Relaxed structures: WSSe

Biaxial strain was applied to WSSe in the (001) plane. Positive strain is tensile. Indices refer to the conventional cell of the ordered crystal (Pm). On the hexagonal axes of the simpler crystal in which S and Se aren't told apart, (001) is of the type {0001}. The atoms and the rest of the lattice relaxed, so that the only stress is the imposed one.

WSSe (Pm), relaxed in PBE+D3(BJ):
{"group": "Pm", "cell": {"a": 5.565, "b": 3.215, "c": 12.515, "beta": 90.44}, "sites": [["S", "1a", 0.6608, 0, 0.1291], ["S", "1a", 0.6647, 0, 0.3783], ["S", "1b", 0.1642, 0.5, 0.3758], ["S", "1b", 0.8392, 0.5, 0.8747], ["Se", "1a", 0.3357, 0, 0.6156], ["Se", "1a", 0.3411, 0, 0.8876], ["Se", "1b", 0.159, 0.5, 0.1162], ["Se", "1b", 0.8351, 0.5, 0.6131], ["W", "1a", 0.3318, 0, 0.2533], ["W", "1a", 0.6742, 0, 0.7513], ["W", "1b", 0.1681, 0.5, 0.7515], ["W", "1b", 0.826, 0.5, 0.2535]]}

WSSe (Pm), relaxed in r2SCAN+D3(BJ)-ATM:
{"group": "Pm", "cell": {"a": 5.6, "b": 3.235, "c": 12.936, "beta": 90.42}, "sites": [["S", "1a", 0.6608, 0, 0.1344], ["S", "1a", 0.6647, 0, 0.3731], ["S", "1b", 0.1642, 0.5, 0.3705], ["S", "1b", 0.8391, 0.5, 0.8691], ["Se", "1a", 0.3357, 0, 0.6215], ["Se", "1a", 0.3406, 0, 0.8817], ["Se", "1b", 0.1595, 0.5, 0.1219], ["Se", "1b", 0.8352, 0.5, 0.619], ["W", "1a", 0.3321, 0, 0.2531], ["W", "1a", 0.6741, 0, 0.751], ["W", "1b", 0.1679, 0.5, 0.7513], ["W", "1b", 0.8261, 0.5, 0.2534]]}

WSSe (Pm), -1.2% biaxial strain in the (001) plane, relaxed in PBE+D3(BJ):
{"group": "Pm", "cell": {"a": 5.498, "b": 3.177, "c": 12.57, "beta": 90.47}, "sites": [["S", "1a", 0.6604, 0, 0.1287], ["S", "1a", 0.6647, 0, 0.3788], ["S", "1b", 0.1643, 0.5, 0.3766], ["S", "1b", 0.8396, 0.5, 0.8751], ["Se", "1a", 0.3355, 0, 0.6148], ["Se", "1a", 0.3415, 0, 0.8882], ["Se", "1b", 0.1585, 0.5, 0.1156], ["Se", "1b", 0.8352, 0.5, 0.6126], ["W", "1a", 0.3313, 0, 0.2533], ["W", "1a", 0.6739, 0, 0.7512], ["W", "1b", 0.1687, 0.5, 0.7514], ["W", "1b", 0.8262, 0.5, 0.2536]]}

WSSe (Pm), -2.4% biaxial strain in the (001) plane, relaxed in PBE+D3(BJ):
{"group": "Pm", "cell": {"a": 5.431, "b": 3.138, "c": 12.625, "beta": 90.5}, "sites": [["S", "1a", 0.6602, 0, 0.1283], ["S", "1a", 0.6648, 0, 0.3793], ["S", "1b", 0.1645, 0.5, 0.3773], ["S", "1b", 0.8399, 0.5, 0.8756], ["Se", "1a", 0.3353, 0, 0.614], ["Se", "1a", 0.3418, 0, 0.8889], ["Se", "1b", 0.1583, 0.5, 0.115], ["Se", "1b", 0.835, 0.5, 0.6121], ["W", "1a", 0.3309, 0, 0.2534], ["W", "1a", 0.6736, 0, 0.7512], ["W", "1b", 0.1691, 0.5, 0.7514], ["W", "1b", 0.8265, 0.5, 0.2536]]}

WSSe (Pm), -3.6% biaxial strain in the (001) plane, relaxed in PBE+D3(BJ):
{"group": "Pm", "cell": {"a": 5.364, "b": 3.1, "c": 12.685, "beta": 90.45}, "sites": [["S", "1a", 0.6604, 0, 0.1278], ["S", "1a", 0.6646, 0, 0.3798], ["S", "1b", 0.1644, 0.5, 0.3781], ["S", "1b", 0.8397, 0.5, 0.8761], ["Se", "1a", 0.3354, 0, 0.6132], ["Se", "1a", 0.3414, 0, 0.8895], ["Se", "1b", 0.1586, 0.5, 0.1144], ["Se", "1b", 0.8353, 0.5, 0.6115], ["W", "1a", 0.3306, 0, 0.2534], ["W", "1a", 0.6732, 0, 0.7511], ["W", "1b", 0.1694, 0.5, 0.7513], ["W", "1b", 0.8269, 0.5, 0.2537]]}

WSSe (Pm), -3.6% biaxial strain in the (001) plane, relaxed in r2SCAN+D3(BJ)-ATM:
{"group": "Pm", "cell": {"a": 5.398, "b": 3.119, "c": 13.145, "beta": 90.42}, "sites": [["S", "1a", 0.66, 0, 0.1335], ["S", "1a", 0.6641, 0, 0.3741], ["S", "1b", 0.1639, 0.5, 0.3722], ["S", "1b", 0.84, 0.5, 0.8701], ["Se", "1a", 0.336, 0, 0.6196], ["Se", "1a", 0.3413, 0, 0.8831], ["Se", "1b", 0.1588, 0.5, 0.1206], ["Se", "1b", 0.8358, 0.5, 0.6179], ["W", "1a", 0.3304, 0, 0.2532], ["W", "1a", 0.6735, 0, 0.7509], ["W", "1b", 0.1697, 0.5, 0.7512], ["W", "1b", 0.8265, 0.5, 0.2535]]}

WSSe (Pm), -3.6% biaxial strain in the (001) plane, other dimensions held, relaxed in PBE+D3(BJ):
{"group": "Pm", "cell": {"a": 5.364, "b": 3.1, "c": 12.515, "beta": 90.42}, "sites": [["S", "1a", 0.6609, 0, 0.1261], ["S", "1a", 0.6647, 0, 0.3813], ["S", "1b", 0.1645, 0.5, 0.3795], ["S", "1b", 0.8392, 0.5, 0.8778], ["Se", "1a", 0.3353, 0, 0.6117], ["Se", "1a", 0.3411, 0, 0.8911], ["Se", "1b", 0.1589, 0.5, 0.1128], ["Se", "1b", 0.8352, 0.5, 0.61], ["W", "1a", 0.331, 0, 0.2534], ["W", "1a", 0.673, 0, 0.7513], ["W", "1b", 0.169, 0.5, 0.7514], ["W", "1b", 0.8271, 0.5, 0.2536]]}
